Relaxed structures: HfZr2NbN4

One point defect at a time was put into HfZr2NbN4: Nb-on-Zr antisite (site 1 of 2); Hf-on-Nb antisite; Hf vacancy. The perfect cell has 32 atoms. Its lattice was held, and the atoms relaxed.

HfZr2NbN4 (I-4m2), relaxed in r2SCAN (VASP):
{"group": "I-4m2", "cell": {"a": 4.525, "c": 9.05}, "sites": [["Hf", "2b", 0, 0, 0.5], ["N", "4e", 0, 0, 0.2541], ["N", "4f", 0, 0.5, 0.0011], ["Nb", "2d", 0, 0.5, 0.75], ["Zr", "2a", 0, 0, 0], ["Zr", "2c", 0, 0.5, 0.25]]}

A neutral Nb-on-Zr antisite (site 1 of 2) in HfZr2NbN4 (I-4m2), 32-atom cell, relaxed in r2SCAN (VASP):
{"group": "I-42m", "cell": {"a": 6.4, "c": 18.099}, "sites": [["Hf", "4c", 0, 0.5, 0], ["Hf", "4e", 0, 0, 0.2498], ["N", "4e", 0, 0, 0.1269], ["N", "4e", 0, 0, 0.3733], ["N", "8h", 0, 0.5, 0.1228], ["N", "8i", 0.2496, 0.2496, 0.2494], ["N", "8i", 0.2498, 0.2498, 0.0002], ["Nb", "2b", 0, 0, 0.5], ["Nb", "8i", 0.2465, 0.2465, 0.876], ["Zr", "2a", 0, 0, 0], ["Zr", "4d", 0, 0.5, 0.25], ["Zr", "8i", 0.2476, 0.2476, 0.624]]}

A neutral Nb-on-Zr antisite (site 1 of 2) in HfZr2NbN4 (I-4m2), 32-atom cell, relaxed in PBEsol (VASP):
{"group": "I-42m", "cell": {"a": 6.355, "c": 17.974}, "sites": [["Hf", "4c", 0, 0.5, 0], ["Hf", "4e", 0, 0, 0.25], ["N", "4e", 0, 0, 0.1267], ["N", "4e", 0, 0, 0.3744], ["N", "8h", 0, 0.5, 0.1232], ["N", "8i", 0.249, 0.249, 0.4996], ["N", "8i", 0.2498, 0.2498, 0.25], ["Nb", "2b", 0, 0, 0.5], ["Nb", "8i", 0.2479, 0.2479, 0.8757], ["Zr", "2a", 0, 0, 0], ["Zr", "4d", 0, 0.5, 0.25], ["Zr", "8i", 0.2484, 0.2484, 0.6242]]}

A neutral Hf-on-Nb antisite in HfZr2NbN4 (I-4m2), 32-atom cell, relaxed in r2SCAN (VASP):
{"group": "I-42m", "cell": {"a": 6.4, "c": 18.099}, "sites": [["Hf", "2b", 0, 0, 0.5], ["Hf", "8i", 0.2469, 0.2469, 0.8739], ["N", "4e", 0, 0, 0.1257], ["N", "4e", 0, 0, 0.3767], ["N", "8h", 0, 0.5, 0.1249], ["N", "8i", 0.244, 0.244, 0.4981], ["N", "8i", 0.2497, 0.2497, 0.2521], ["Nb", "2a", 0, 0, 0], ["Nb", "4d", 0, 0.5, 0.25], ["Zr", "4c", 0, 0.5, 0], ["Zr", "4e", 0, 0, 0.2503], ["Zr", "8i", 0.2476, 0.2476, 0.1265]]}

A neutral Hf-on-Nb antisite in HfZr2NbN4 (I-4m2), 32-atom cell, relaxed in PBEsol (VASP):
{"group": "I-42m", "cell": {"a": 6.355, "c": 17.974}, "sites": [["Hf", "2b", 0, 0, 0.5], ["Hf", "8i", 0.2479, 0.2479, 0.8742], ["N", "4e", 0, 0, 0.1249], ["N", "4e", 0, 0, 0.3762], ["N", "8h", 0, 0.5, 0.1255], ["N", "8i", 0.2466, 0.2466, 0.4985], ["N", "8i", 0.2498, 0.2498, 0.2517], ["Nb", "2a", 0, 0, 0], ["Nb", "4d", 0, 0.5, 0.25], ["Zr", "4c", 0, 0.5, 0], ["Zr", "4e", 0, 0, 0.2501], ["Zr", "8i", 0.2483, 0.2483, 0.1261]]}

A neutral Hf vacancy in HfZr2NbN4 (I-4m2), 32-atom cell, relaxed in r2SCAN (VASP):
{"group": "I-42m", "cell": {"a": 6.4, "c": 18.099}, "sites": [["Hf", "2a", 0, 0, 0], ["Hf", "4d", 0, 0.5, 0.25], ["N", "4e", 0, 0, 0.1211], ["N", "4e", 0, 0, 0.3771], ["N", "8h", 0, 0.5, 0.1268], ["N", "8i", 0.2399, 0.2399, 0.0001], ["N", "8i", 0.2496, 0.2496, 0.2513], ["Nb", "8i", 0.2335, 0.2335, 0.6231], ["Zr", "4c", 0, 0.5, 0], ["Zr", "4e", 0, 0, 0.2478], ["Zr", "8i", 0.2425, 0.2425, 0.3788]]}

A neutral Hf vacancy in HfZr2NbN4 (I-4m2), 32-atom cell, relaxed in PBEsol (VASP):
{"group": "I-42m", "cell": {"a": 6.355, "c": 17.974}, "sites": [["Hf", "2a", 0, 0, 0], ["Hf", "4d", 0, 0.5, 0.25], ["N", "4e", 0, 0, 0.1211], ["N", "4e", 0, 0, 0.3768], ["N", "8h", 0, 0.5, 0.1264], ["N", "8i", 0.242, 0.242, 0.0008], ["N", "8i", 0.2497, 0.2497, 0.2509], ["Nb", "8i", 0.2364, 0.2364, 0.6231], ["Zr", "4c", 0, 0.5, 0], ["Zr", "4e", 0, 0, 0.2475], ["Zr", "8i", 0.2432, 0.2432, 0.3786]]}
